Relaxed structures: Ba2TiSnO6

In Ba2TiSnO6, every Sn atom was replaced by Zr or Pb. Each began in the structure of Ba2TiSnO6, and the atoms and the lattice relaxed within its symmetry.

Ba2TiPbO6 (P4mm), relaxed in PBEsol (VASP):
{"group": "P4mm", "cell": {"a": 5.799, "c": 4.269}, "sites": [["Ba", "2c", 0, 0.5, 0.0129], ["O", "1a", 0, 0, 0.9627], ["O", "1b", 0.5, 0.5, 0.9963], ["O", "4d", 0.2367, 0.2367, 0.4834], ["Pb", "1b", 0.5, 0.5, 0.4992], ["Ti", "1a", 0, 0, 0.5421]]}
